LuSc5IrO12 (P1)

LuSc5IrO12 was derived from Sc6IrO12 (R-3) by replacing 16.7% of the Sc by Lu in an ordered pattern.

Structure relaxed by HSE06 in our DFT code. Relaxed separately: r2SCAN (our DFT code).

Computing times, on virtual CPUs of a shared AMD EPYC server
Method | k-points | One run
HSE06 (our DFT code) | 2×2×2 | 1.9 min on 1 CPU
r2SCAN (our DFT code) | 4×4×4 | 2.6 min on 2 CPUs
r2SCAN+D3(BJ) (our DFT code) | 4×4×4 | 2 min on 2 CPUs
mBEEF (VASP) | 4×4×4 | not given
One run is the wall time to compute the 19-atom cell from scratch, at fixed geometry with those k-points, plus any analysis of its bands, orbitals and charges, which differs between methods. Semilocal runs correct the energies, forces and stresses of HSE06 (our DFT code) for a coarse k-mesh, and a single run's time leaves them out.

Spin-orbit coupling is left out of the properties listed below, though the crystal holds Ir. The HSE06 k-mesh is coarse, which can put its gap about 0.1 eV off. The spins were started parallel, and another order may lie lower.

The crystal is triclinic (P1). Its primitive cell in POSCAR format:
LuSc5IrO12
1.0
4.5837 2.6758 2.8823
-4.6412 2.7038 2.948
-0.0044 -5.4256 2.9574
O Lu Sc Ir
12 1 5 1
Direct
0.0742 0.3008 0.9422
0.9193 0.6982 0.0517
0.3072 0.9754 0.0945
0.693 0.0329 0.9037
0.9582 0.1025 0.2979
0.0421 0.899 0.7031
0.5831 0.8275 0.4139
0.4204 0.1739 0.5928
0.8188 0.4104 0.5804
0.1744 0.5885 0.4308
0.4196 0.5763 0.8132
0.5983 0.4179 0.1767
0.3116 0.614 0.1356
0.6821 0.3865 0.8588
0.6092 0.1488 0.3333
0.3931 0.8528 0.6708
0.1467 0.3274 0.6061
0.8513 0.6673 0.3957
0.9974 0.0002 0.9987

At 0 K, PBEsol in our DFT code finds no imaginary vibration at the zone centre. Its HSE06 energy of mixing from Sc6IrO12 and Lu6IrO12 in the R-3 structure is +4 meV/atom.

Band gap (eV): HSE06 gives 2.01, r2SCAN gives 0.81
Formation energy (eV/atom): HSE06 gives −3.055, r2SCAN gives −3.207
Spin moment per atom (μB): HSE06 gives 0.16, r2SCAN gives 0.16
Volume per atom (Å³): HSE06 gives 11.54, r2SCAN gives 11.56

PBEsol in our DFT code disagrees on the band gap, giving 0.25 eV.